Crystal record: Sc3In2N5 (C2/m)

This crystal was modelled from Sc3Al2N5 (C2/m; itself made from ScN by substitution) by replacing Al by In.

How was it computed?
The geometry is from PBE (VASP, 520 eV cutoff) under symmetry constraints. Values from the machine-learned potential PET-OMAD-S follow a separate relaxation.

Computing times, on virtual CPUs of a shared server
Method | k-points | One run
PBE (VASP) | 11×11×5 | 3.4 min on 8 CPUs
PET-OMAD-S | n/a | under 1 s on 1 CPU
One run is the wall time to compute the 10-atom cell from scratch, at fixed geometry with those k-points, plus any analysis of its bands, orbitals and charges, which differs between methods.

Where are the atoms?
The crystal is monoclinic (C2/m). Its primitive cell in JSON:
{"lattice_angstrom": [[5.3841, -1.6275, 0.0308], [5.3841, 1.6275, 0.0308], [-3.8762, 0.0, 6.9119]], "species": ["N", "N", "N", "N", "N", "In", "In", "Sc", "Sc", "Sc"], "fractional": [[0.6057, 0.6057, 0.4101], [0.7998, 0.7998, 0.2101], [0.0, 0.0, 0.0], [0.2002, 0.2002, 0.7899], [0.3943, 0.3943, 0.5899], [0.4013, 0.4013, 0.1045], [0.5987, 0.5987, 0.8955], [0.7989, 0.7989, 0.6979], [0.0, 0.0, 0.5], [0.2011, 0.2011, 0.3021]]}

What does the calculation predict?
Band gap (eV): PBE gives 1.20
Formation energy (eV/atom): PBE gives −0.987, PET-OMAD-S gives −1.158
Volume per atom (Å³): PBE gives 12.15, PET-OMAD-S gives 11.71
Bulk modulus (GPa): PET-OMAD-S gives 187
Harmonic-mean electron mass (m_e): PBE gives 0.523

In PBE the gap is indirect; the valence edge is mainly N p; the conduction edge is mainly Sc d.

What is known of its stability?
At 0 K, PET-OMAD-S finds no imaginary vibration in a supercell of 80 atoms.